Cs3Ag2Cl5 (P4/mmm)

Cs3Ag2Cl5 was modelled from Cs3Rb2Cl5 (P4/mmm; itself made from CsCl by substitution) by replacing Rb by Ag.

PBE: plane-wave DFT (Quantum ESPRESSO), gave the structure
HSE06@PBE: hybrid DFT (GPAW), at the PBE geometry
PET-MAD-S 1.6: machine-learned potential, relaxed for itself
r2SCAN+D4: meta-GGA DFT (VASP), at the PBE geometry

Computing times, on virtual CPUs of a shared server
Method | k-points | One run
PBE (Quantum ESPRESSO) | 6×6×1 | 2.2 min on 6 CPUs
r2SCAN+D4 (VASP) | 6×6×1 | not given
HSE06@PBE (GPAW) | 3×3×1 | not given
PET-MAD-S 1.6 | n/a | 2.4 s on 1 CPU
One run is the wall time to compute the 10-atom cell from scratch, at fixed geometry with those k-points, plus any analysis of its bands, orbitals and charges, which differs between methods.

A machine-learned potential finds that this structure, once disturbed, distorts and gains at least 194 meV per atom.

The crystal is tetragonal, P4/mmm (No. 123), with a = 3.841 Å, c = 19.929 Å. Its sites are Cl 2h (1/2, 1/2, 0.2214), 2h (1/2, 1/2, 0.3887), 1c (1/2, 1/2, 0); Ag 2g (0, 0, 0.3050); Cs 2g (0, 0, 0.1100), 1b (0, 0, 1/2).

Band gap (eV): PBE gives 2.38, HSE06@PBE gives 3.75, r2SCAN+D4 gives 2.92
Formation energy (eV/atom): PBE gives −1.200, PET-MAD-S 1.6 gives −1.456
Volume per atom (Å³): PBE gives 29.41, PET-MAD-S 1.6 gives 28.32

In PBE the gap is direct; the valence edge is mainly Cl p and Ag d. Local-orbital LDA in the program SIESTA disagrees on the volume per atom, giving 25.10 Å³.

At 0 K, PET-MAD-S 1.6 finds it unstable, with imaginary vibration at the zone centre (down to 65i cm⁻¹).